Relaxed structures: Ge3Si

In Ge3Si, one Si atom in 6 (next to 3 Ge and 1 Si) was replaced by Al, Ga or As. All runs used one cell of 24 atoms, in which the atoms and the lattice relaxed.

Ge3Si (C2), relaxed in HSE06:
{"group": "C2", "cell": {"a": 8.311, "b": 8.271, "c": 6.989, "beta": 90.46}, "sites": [["Ge", "2b", 0, 0.5833, 0.5], ["Ge", "4c", 0.0823, 0.0061, 0.7496], ["Ge", "4c", 0.1003, 0.7703, 0.2508], ["Ge", "4c", 0.2274, 0.5988, 0.9982], ["Ge", "4c", 0.2285, 0.3937, 0.4915], ["Si", "2a", 0, 0.413, 0], ["Si", "4c", 0.1025, 0.233, 0.2375]]}

Al substituting for Si (next to 3 Ge and 1 Si) in Ge3Si (C2), 1 in 6, relaxed in r2SCAN:
24
Lattice="0.0007 8.3553 0.0056 8.3652 0.0007 -0.0158 -4.1693 -4.1827 -6.9769" pbc="T T T"
Ge -2.252 0.807 -6.973
Ge 2.354 0.828 -6.96
Si -0.029 3.472 -6.975
Si 5.03 -2.259 -5.386
Ge 0.851 -1.927 -5.231
Ge -0.71 0.002 -5.193
Al 0.866 1.935 -5.247
Ge 5.039 2.264 -5.232
Ge 3.493 4.215 -5.237
Ge 6.043 -0.938 -3.595
Ge 4.178 0.707 -3.496
Ge 1.952 3.338 -3.498
Ge 0.025 4.872 -3.487
Ge 2.286 -0.908 -3.431
Ge -1.89 3.284 -3.426
Ge 0.672 0.048 -1.784
Ge 3.368 2.309 -1.755
Ge -0.863 6.437 -1.779
Si -0.857 1.933 -1.662
Ge 4.921 4.251 -1.731
Si 3.345 6.126 -1.642
Ge 2.274 0.846 -0.05
Ge 6.069 0.816 -0.025
Si 0.012 3.441 -0.046

Al substituting for Si (next to 3 Ge and 1 Si) in Ge3Si (C2), 1 in 6, relaxed in PBEsol:
24
Lattice="0.0063 8.3372 0.0062 8.3728 0.0063 -0.0048 -4.1846 -4.1772 -6.7439" pbc="T T T"
Ge -1.909 -3.376 -6.691
Si -0.038 3.408 -6.71
Ge 2.348 0.794 -6.561
Ge 0.812 -1.915 -5.186
Ge 4.99 2.27 -5.182
Si 4.989 -2.253 -5.109
Ge -0.776 0 -5.023
Ge 3.44 4.219 -5.05
Al 0.8 1.923 -4.891
Ge 2.311 -0.881 -3.444
Ge 6.026 -0.923 -3.351
Ge 4.189 0.758 -3.365
Ge -1.885 3.31 -3.444
Ge 0.023 4.915 -3.37
Ge 1.959 3.381 -3.238
Ge 0.719 0.053 -1.756
Si -0.828 1.925 -1.726
Ge 4.995 4.264 -1.665
Si 3.391 6.112 -1.684
Ge 3.436 2.319 -1.554
Ge -0.827 6.436 -1.587
Ge 6.068 0.758 -0.147
Si -0.001 3.399 -0.054
Ge 1.912 4.929 -0.124

Al substituting for Si (next to 3 Ge and 1 Si) in Ge3Si (C2), 1 in 6, relaxed in HSE06:
24
Lattice="0.0059 8.3015 -0.0059 8.349 0.0059 -0.0135 -4.1657 -4.1488 -6.9711" pbc="T T T"
Si -0.03 3.453 -6.982
Ge 2.344 0.833 -6.935
Si 5.005 -2.219 -5.37
Ge 5.019 2.248 -5.252
Ge 3.481 4.2 -5.255
Ge 0.839 -1.915 -5.243
Ge -0.718 0.011 -5.196
Al 0.838 1.958 -5.207
Ge 6.033 -0.922 -3.576
Ge 2.28 -0.893 -3.458
Ge 4.169 0.707 -3.499
Ge 1.981 3.353 -3.457
Ge 0.033 4.841 -3.493
Ge -1.881 3.259 -3.447
Ge 0.679 0.052 -1.794
Ge -0.862 6.395 -1.765
Si -0.85 1.925 -1.677
Ge 3.389 2.273 -1.727
Ge 4.913 4.235 -1.74
Si 3.337 6.097 -1.669
Ge 6.056 0.805 -0.051
Si 0.023 3.421 -0.057
Ge 2.257 0.827 -0.028
Ge 1.919 4.954 -0.027

Ga substituting for Si (next to 3 Ge and 1 Si) in Ge3Si (C2), 1 in 6, relaxed in r2SCAN:
24
Lattice="-0.0039 8.3515 0.0036 8.3573 -0.004 -0.0215 -4.1581 -4.1768 -6.9656" pbc="T T T"
Ge -2.248 0.811 -6.966
Si -0.014 3.464 -6.967
Ge 2.344 0.826 -6.949
Si 5.039 -2.256 -5.376
Ga 0.855 1.944 -5.253
Ge 0.857 -1.923 -5.226
Ge -0.695 0.011 -5.198
Ge 5.037 2.262 -5.233
Ge 3.496 4.214 -5.233
Ge 6.052 -0.928 -3.589
Ge 4.177 0.703 -3.499
Ge 1.936 3.324 -3.516
Ge 0.021 4.875 -3.483
Ge 2.285 -0.906 -3.427
Ge -1.889 3.285 -3.421
Ge 0.676 0.048 -1.776
Ge 3.356 2.299 -1.763
Ge -0.863 6.437 -1.769
Si -0.855 1.933 -1.658
Ge 4.908 4.241 -1.738
Si 3.339 6.12 -1.647
Ge 2.278 0.839 -0.042
Ge 6.067 0.812 -0.028
Si 0.008 3.44 -0.037

Ga substituting for Si (next to 3 Ge and 1 Si) in Ge3Si (C2), 1 in 6, relaxed in PBEsol:
24
Lattice="-0.0011 8.3331 0.0034 8.3646 -0.0011 -0.0153 -4.1677 -4.169 -6.7418" pbc="T T T"
Ge -1.888 -3.373 -6.679
Si -0.021 3.409 -6.73
Ge 2.346 0.786 -6.574
Ge 0.816 -1.911 -5.186
Ge 4.99 2.265 -5.19
Si 5.007 -2.249 -5.107
Ge -0.752 0.018 -5.027
Ge 3.448 4.221 -5.049
Ga 0.801 1.938 -4.942
Ge 2.306 -0.881 -3.44
Ge 6.042 -0.909 -3.352
Ge 4.186 0.75 -3.377
Ge -1.885 3.309 -3.436
Ge 0.017 4.916 -3.371
Ge 1.934 3.353 -3.274
Ge 0.723 0.053 -1.745
Si -0.827 1.924 -1.719
Ge 4.976 4.249 -1.681
Si 3.38 6.102 -1.695
Ge 3.416 2.307 -1.573
Ge -0.824 6.432 -1.58
Ge 6.069 0.759 -0.144
Ge 1.906 4.928 -0.124
Si 0 3.394 -0.044

Ga substituting for Si (next to 3 Ge and 1 Si) in Ge3Si (C2), 1 in 6, relaxed in HSE06:
24
Lattice="0.0031 8.3023 -0.0086 8.342 0.0032 -0.0203 -4.155 -4.1456 -6.9647" pbc="T T T"
Ge 2.34 0.834 -6.935
Si 5.016 -2.217 -5.366
Ge 5.018 2.247 -5.254
Ge 3.488 4.204 -5.256
Ge 0.845 -1.912 -5.24
Ge -0.705 0.016 -5.206
Ga 0.823 1.966 -5.218
Ge 6.045 -0.911 -3.575
Ge 2.279 -0.891 -3.453
Ge 4.17 0.703 -3.504
Ge 1.969 3.342 -3.482
Ge 0.031 4.848 -3.492
Ge -1.878 3.261 -3.442
Ge 0.682 0.052 -1.786
Ge -0.858 6.399 -1.759
Si -0.848 1.927 -1.673
Ge 3.377 2.266 -1.74
Ge 4.9 4.229 -1.749
Si 3.331 6.094 -1.674
Ge 6.056 0.805 -0.053
Ge 2.262 0.824 -0.023
Si 0.021 3.42 -0.049
Ge 1.913 4.955 -0.03
Si 4.141 7.597 -0.021

As substituting for Si (next to 3 Ge and 1 Si) in Ge3Si (C2), 1 in 6, relaxed in r2SCAN:
24
Lattice="0.0394 8.3582 -0.0011 8.3973 0.0397 -0.0291 -4.1932 -4.1979 -6.9607" pbc="T T T"
Ge -1.898 -3.362 -6.955
Si 5.062 -2.227 -5.331
Ge -0.746 -0.052 -5.276
As 0.867 1.932 -5.301
Ge 3.559 4.242 -5.256
Ge 0.878 -1.916 -5.215
Ge 5.08 2.289 -5.227
Ge 6.084 -0.869 -3.557
Ge 4.205 0.731 -3.508
Ge 2 3.425 -3.492
Ge 0.02 4.902 -3.485
Ge 2.298 -0.856 -3.428
Ge -1.869 3.285 -3.418
Ge 4.918 4.251 -1.774
Ge 0.704 0.066 -1.746
Ge 3.398 2.277 -1.74
Si 3.367 6.122 -1.671
Ge -0.799 6.473 -1.748
Si -0.849 1.932 -1.64
Ge 6.543 5.014 -0.065
Si 4.233 7.656 -0.053
Ge 6.109 0.84 -0.028
Si 0.03 3.424 0
Ge 1.896 5.018 -0.039

As substituting for Si (next to 3 Ge and 1 Si) in Ge3Si (C2), 1 in 6, relaxed in PBEsol:
24
Lattice="0.0298 8.3243 -0.0051 8.3661 0.03 -0.021 -4.179 -4.1728 -6.7944" pbc="T T T"
Si -4.151 -0.798 -6.793
Ge -1.902 -3.396 -6.67
Ge 2.317 0.768 -6.745
Ge 0.848 -1.894 -5.198
Ge 5.015 2.284 -5.213
Si 5.016 -2.201 -5.097
Ge -0.787 -0.033 -5.15
As 0.809 1.951 -5.093
Ge 3.497 4.243 -5.101
Ge 2.307 -0.853 -3.444
Ge 6.065 -0.834 -3.356
Ge 4.182 0.768 -3.423
Ge -1.857 3.272 -3.442
Ge -0.008 4.935 -3.41
Ge 1.969 3.434 -3.297
Ge 0.753 0.065 -1.714
Si -0.812 1.923 -1.688
Ge 4.933 4.22 -1.748
Si 3.387 6.088 -1.729
Ge 3.404 2.254 -1.583
Ge -0.777 6.451 -1.592
Ge 1.882 4.965 -0.152
Ge 6.1 0.795 -0.117
Si 4.217 7.594 -0.075

As substituting for Si (next to 3 Ge and 1 Si) in Ge3Si (C2), 1 in 6, relaxed in HSE06:
24
Lattice="0.0475 8.3202 0.0144 8.3694 0.0477 -0.0249 -4.1867 -4.1958 -6.9619" pbc="T T T"
Ge -1.902 -3.369 -6.933
Si 5.04 -2.204 -5.309
Ge -0.763 -0.063 -5.285
As 0.851 1.914 -5.278
Ge 0.863 -1.924 -5.227
Ge 5.067 2.27 -5.231
Ge 3.544 4.221 -5.221
Ge 6.07 -0.864 -3.537
Ge 4.191 0.733 -3.491
Ge 0.032 4.879 -3.455
Ge 2.286 -0.854 -3.449
Ge -1.86 3.264 -3.426
Ge 1.999 3.399 -3.447
Ge 4.91 4.228 -1.764
Ge 0.713 0.064 -1.744
Ge 3.394 2.263 -1.699
Si 3.36 6.093 -1.684
Ge -0.788 6.441 -1.706
Si -0.836 1.928 -1.649
Ge 1.889 4.994 -0.07
Si 4.233 7.613 -0.054
Ge 6.096 0.838 -0.04
Si 0.031 3.412 -0.004
Ge 6.506 4.996 -0.037
